Relaxed structures: Ba2CuO4

In Ba2CuO4, a fraction x of the Cu atoms was replaced by Ag. Every composition used one cell of 14 atoms with 2 of these sites, and the atoms and the lattice relaxed.

Ba2CuO4 (Fmmm), relaxed in r2SCAN (VASP):
{"group": "Fmmm", "cell": {"a": 5.668, "b": 5.673, "c": 12.931}, "sites": [["Ba", "8i", 0, 0, 0.3584], ["Cu", "4a", 0, 0, 0], ["O", "8e", 0.25, 0.25, 0], ["O", "8i", 0, 0, 0.1476]]}

Ba2CuO4 (Fmmm), relaxed in PBEsol (VASP):
{"group": "Fmmm", "cell": {"a": 5.631, "b": 5.635, "c": 12.764}, "sites": [["Ba", "8i", 0, 0, 0.3582], ["Cu", "4a", 0, 0, 0], ["O", "8e", 0.25, 0.25, 0], ["O", "8i", 0, 0, 0.1496]]}

Ba4CuAgO8 (Cmmm), relaxed in PBEsol (VASP):
{"group": "Cmmm", "cell": {"a": 5.727, "b": 12.839, "c": 5.736}, "sites": [["Ag", "2a", 0, 0, 0], ["Ba", "4i", 0, 0.3589, 0], ["Ba", "4j", 0, 0.1429, 0.5], ["Cu", "2c", 0, 0.5, 0.5], ["O", "4i", 0, 0.1585, 0], ["O", "4j", 0, 0.3506, 0.5], ["O", "8o", 0.2452, 0.5, 0.2582]]}

Ba2AgO4 (Fmmm), relaxed in r2SCAN (VASP):
{"group": "Fmmm", "cell": {"a": 5.883, "b": 5.887, "c": 13.054}, "sites": [["Ag", "4a", 0, 0, 0], ["Ba", "8i", 0, 0, 0.3579], ["O", "8e", 0.25, 0.25, 0], ["O", "8i", 0, 0, 0.157]]}

Ba2AgO4 (Fmmm), relaxed in PBEsol (VASP):
{"group": "Fmmm", "cell": {"a": 5.838, "b": 5.843, "c": 12.889}, "sites": [["Ag", "4a", 0, 0, 0], ["Ba", "8i", 0, 0, 0.3576], ["O", "8e", 0.25, 0.25, 0], ["O", "8i", 0, 0, 0.1581]]}
